Hexagonal W3ZrS8 from first principles

W3ZrS8 was modelled from W3MoS8 (P-6m2; itself made from WS2 by substitution) by replacing Mo by Zr.

How was it computed?
Structure relaxed by PBE+D3(BJ) in the program VASP.

Computing times, on virtual CPUs of a shared server
Method | k-points | One run
PBE+D3(BJ) (VASP) | 12×12×1 | 5.1 min on 2 CPUs
One run is the wall time to compute the 12-atom cell from scratch, at fixed geometry with those k-points, plus any analysis of its bands, orbitals and charges, which differs between methods.

The density of states is a broadened average over interpolated bands, and can be 20% or more from the value at the Fermi level itself. The formation energy's elemental references include the S8 molecule.

What does the calculation predict?
Method | Formation energy (eV/atom) | Volume per atom (Å³) | Density of states within 0.4 eV of E_F (states/eV per atom)
PBE+D3(BJ) | −1.011 | 18.31 | 0.13

It has no band gap in PBE+D3(BJ), and the states at the Fermi level are mainly Zr d, W d and S p.

Where are the atoms?
The crystal is hexagonal (P-6m2). Its primitive cell in POSCAR format:
W3ZrS8
1.0
-1.6192 2.8045 0
-1.6192 -2.8045 0
0 0 24.1862
S Zr W
8 1 3
Direct
0 0 0.1843
0.3333 0.6667 0.9361
0 0 0.3119
0.3333 0.6667 0.0639
0 0 0.6881
0.3333 0.6667 0.4312
0 0 0.8157
0.3333 0.6667 0.5688
0 0 0.5
0 0 0
0.3333 0.6667 0.2481
0.3333 0.6667 0.7519